Relaxed structures: CaSe

Biaxial strain was applied to CaSe in the (001) plane. Positive strain is tensile. The atoms and the rest of the lattice relaxed, so that the only stress is the imposed one.

CaSe (Fm-3m), relaxed in PBE+D3 (GPAW):
{"group": "Fm-3m", "cell": {"a": 5.917}, "sites": [["Ca", "4a", 0, 0, 0], ["Se", "4b", 0, 0, 0.5]]}

CaSe (Fm-3m), -1.2% biaxial strain in the (001) plane, relaxed in PBEsol (Quantum ESPRESSO):
{"group": "I4/mmm", "cell": {"a": 4.096, "c": 5.885}, "sites": [["Ca", "2a", 0, 0, 0], ["Se", "2b", 0, 0, 0.5]]}

CaSe (Fm-3m), -1.2% biaxial strain in the (001) plane, relaxed in PBE+D3 (GPAW):
{"group": "I4/mmm", "cell": {"a": 4.134, "c": 5.941}, "sites": [["Ca", "2a", 0, 0, 0], ["Se", "2b", 0, 0, 0.5]]}

CaSe (Fm-3m), -1.2% biaxial strain in the (001) plane, relaxed in LDA (CP2K):
{"group": "I4/mmm", "cell": {"a": 4.064, "c": 5.838}, "sites": [["Ca", "2a", 0, 0, 0], ["Se", "2b", 0, 0, 0.5]]}

CaSe (Fm-3m), +1.2% biaxial strain in the (001) plane, relaxed in PBEsol (Quantum ESPRESSO):
{"group": "I4/mmm", "cell": {"a": 4.195, "c": 5.84}, "sites": [["Ca", "2a", 0, 0, 0], ["Se", "2b", 0, 0, 0.5]]}

CaSe (Fm-3m), +1.2% biaxial strain in the (001) plane, relaxed in PBE+D3 (GPAW):
{"group": "I4/mmm", "cell": {"a": 4.234, "c": 5.894}, "sites": [["Ca", "2a", 0, 0, 0], ["Se", "2b", 0, 0, 0.5]]}

CaSe (Fm-3m), +1.2% biaxial strain in the (001) plane, relaxed in LDA (CP2K):
{"group": "I4/mmm", "cell": {"a": 4.163, "c": 5.796}, "sites": [["Ca", "2a", 0, 0, 0], ["Se", "2b", 0, 0, 0.5]]}

CaSe (Fm-3m), +2.4% biaxial strain in the (001) plane, relaxed in PBEsol (Quantum ESPRESSO):
{"group": "I4/mmm", "cell": {"a": 4.245, "c": 5.819}, "sites": [["Ca", "2a", 0, 0, 0], ["Se", "2b", 0, 0, 0.5]]}

CaSe (Fm-3m), +2.4% biaxial strain in the (001) plane, relaxed in PBE+D3 (GPAW):
{"group": "I4/mmm", "cell": {"a": 4.285, "c": 5.871}, "sites": [["Ca", "2a", 0, 0, 0], ["Se", "2b", 0, 0, 0.5]]}

CaSe (Fm-3m), +2.4% biaxial strain in the (001) plane, relaxed in LDA (CP2K):
{"group": "I4/mmm", "cell": {"a": 4.212, "c": 5.776}, "sites": [["Ca", "2a", 0, 0, 0], ["Se", "2b", 0, 0, 0.5]]}

CaSe (Fm-3m), +2.4% biaxial strain in the (001) plane, other dimensions held, relaxed in PBEsol (Quantum ESPRESSO):
{"group": "I4/mmm", "cell": {"a": 4.245, "c": 5.862}, "sites": [["Ca", "2a", 0, 0, 0], ["Se", "2b", 0, 0, 0.5]]}

CaSe (Fm-3m), +2.4% biaxial strain in the (001) plane, other dimensions held, relaxed in PBE+D3 (GPAW):
{"group": "I4/mmm", "cell": {"a": 4.285, "c": 5.917}, "sites": [["Ca", "2a", 0, 0, 0], ["Se", "2b", 0, 0, 0.5]]}

CaSe (Fm-3m), +2.4% biaxial strain in the (001) plane, other dimensions held, relaxed in LDA (CP2K):
{"group": "I4/mmm", "cell": {"a": 4.212, "c": 5.817}, "sites": [["Ca", "2a", 0, 0, 0], ["Se", "2b", 0, 0, 0.5]]}
